Computed properties of Li2Sn2O5 (Ccc2)

This crystal was modelled from Li2Si2O5 (Cc) by replacing Si by Sn.

We optimised the atoms and lattice with plane-wave PBEsol in VASP, keeping the symmetry. We then ran the hybrid HSE06@PBE (GPAW) and r2SCAN (VASP) on the result. For comparison we relaxed it with the machine-learned potential SevenNet-l3i5.

Computing times, on virtual CPUs of a shared server
Method | k-points | One run
PBEsol (VASP) | 4×4×4 | not given
r2SCAN (VASP) | 4×4×4 | not given
HSE06@PBE (GPAW) | 2×2×2 | 4.2 min on 4 CPUs
SevenNet-l3i5 | n/a | 1.2 s on 1 CPU
One run is the wall time to compute the 18-atom cell from scratch, at fixed geometry with those k-points, plus any analysis of its bands, orbitals and charges, which differs between methods.

The crystal is orthorhombic, Ccc2 (No. 37), with a = 6.246 Å, b = 16.627 Å, c = 5.234 Å. Its sites are Li 8d (0.353, 0.0502, 0.398); O 8d (0.129, 0.1283, 0.527), 8d (0.357, 0.0605, 0.030), 4c (1/4, 1/4, 0.015); Sn 8d (0.172, 0.1424, 0.901). Sn has 4 O at 1.91 to 2.01 Å.

Property | Method and value
Band gap (eV) | PBEsol gives 1.88, HSE06@PBE gives 3.55, r2SCAN gives 2.43
Formation energy (eV/atom) | PBEsol gives −1.681, SevenNet-l3i5 gives −1.623
Volume per atom (Å³) | PBEsol gives 15.10, SevenNet-l3i5 gives 15.78
Bulk modulus (GPa) | SevenNet-l3i5 gives 46
Harmonic-mean electron mass (m_e) | PBEsol gives 0.414
Harmonic-mean hole mass (m_e) | PBEsol gives 3.39

In PBEsol the gap is indirect; the valence edge is mainly O p.

At 0 K, SevenNet-l3i5 finds no imaginary vibration in a supercell of 36 atoms.